Relaxed structures: CaPS3

Sheets with different numbers of (001) layers were taken from layered CaPS3, stacked as in the bulk. Indices refer to the conventional cell of the ordered crystal (C2/m). Each sheet stands free in vacuum, and its atoms and in-plane lattice relaxed.

CaPS3 (C2/m), relaxed in LDA (GPAW):
{"group": "C2/m", "cell": {"a": 6.41, "b": 11.108, "c": 6.699, "beta": 107.83}, "sites": [["Ca", "4g", 0, 0.1673, 0], ["P", "4i", 0.0553, 0.5, 0.1728], ["S", "4i", 0.2218, 0.5, 0.7405], ["S", "8j", 0.2359, 0.348, 0.2636]]}

CaPS3 (C2/m), relaxed in r2SCAN+D3(BJ) (GPAW):
{"group": "C2/m", "cell": {"a": 6.516, "b": 11.292, "c": 6.869, "beta": 107.88}, "sites": [["Ca", "4g", 0, 0.1673, 0], ["P", "4i", 0.0548, 0.5, 0.1697], ["S", "4i", 0.2183, 0.5, 0.7458], ["S", "8j", 0.2328, 0.3503, 0.2587]]}

A sheet of CaPS3 (C2/m), 1 layer, relaxed in rev-vdW-DF2 (VASP):
10
Lattice="6.5126 -0.0021 0 -3.2545 5.6411 0 0 0 16.4041" pbc="T T F"
S -0.647 1.122 6.507
S 2.924 2.819 6.507
S -0.646 4.518 6.507
P -1.627 2.821 7.087
Ca 1.628 0.939 8.202
Ca 1.63 4.7 8.202
P -1.627 2.821 9.317
S 3.904 1.121 9.898
S 0.334 2.82 9.898
S -2.607 4.519 9.898

A sheet of CaPS3 (C2/m), 2 layers, relaxed in rev-vdW-DF2 (VASP):
20
Lattice="6.514 -0.001 0 -3.2543 5.6408 0 0 0 22.9439" pbc="T T F"
S -0.646 1.12 6.5
S 2.927 2.819 6.501
S -0.646 4.517 6.501
P -1.626 2.818 7.081
Ca 1.63 0.945 8.195
Ca 1.626 4.701 8.195
P -1.626 2.819 9.311
S 3.903 1.122 9.899
S 0.335 2.823 9.899
S -2.61 4.525 9.869
S 1.561 0.698 13.045
S 1.874 4.638 13.045
S -1.695 2.937 13.074
P -2.679 4.643 13.633
Ca 3.833 0.876 14.749
Ca 0.583 2.76 14.749
P -2.679 4.644 15.863
S -0.405 0.701 16.444
S 2.855 2.944 16.443
S -0.718 4.642 16.443

A sheet of CaPS3 (C2/m), 2 layers, relaxed in LDA (GPAW):
20
Lattice="6.4054 -0.0013 0 -3.2003 5.5471 0 0 0 22.9439" pbc="T T F"
S -0.63 1.091 6.596
S 2.856 2.778 6.597
S -0.63 4.464 6.597
P -1.602 2.777 7.171
Ca 1.6 0.934 8.271
Ca 1.596 4.628 8.271
P -1.602 2.777 9.376
S -2.579 4.47 9.93
S 3.825 1.092 9.956
S 0.345 2.781 9.956
S 1.547 0.697 12.988
S -1.655 2.868 13.014
S 1.827 4.556 12.988
P -2.631 4.561 13.568
Ca 3.772 0.856 14.673
Ca 0.576 2.708 14.673
P -2.631 4.561 15.773
S -0.404 0.7 16.348
S 2.802 2.873 16.347
S -0.684 4.558 16.347

A sheet of CaPS3 (C2/m), 2 layers, relaxed in r2SCAN+D3(BJ) (GPAW):
20
Lattice="6.5185 -0.0013 0 -3.2568 5.6451 0 0 0 22.9439" pbc="T T F"
S -0.653 1.131 6.495
S 2.94 2.821 6.496
S -0.652 4.511 6.496
P -1.627 2.821 7.073
Ca 1.631 0.945 8.185
Ca 1.627 4.705 8.185
P -1.628 2.821 9.294
S 3.912 1.134 9.877
S 0.322 2.825 9.877
S -2.606 4.517 9.85
S 1.555 0.687 13.067
S -1.702 2.951 13.094
S 1.888 4.642 13.067
P -2.681 4.646 13.65
Ca 3.836 0.877 14.759
Ca 0.583 2.762 14.759
P -2.681 4.647 15.871
S -0.399 0.692 16.449
S 2.862 2.956 16.448
S -0.73 4.645 16.448
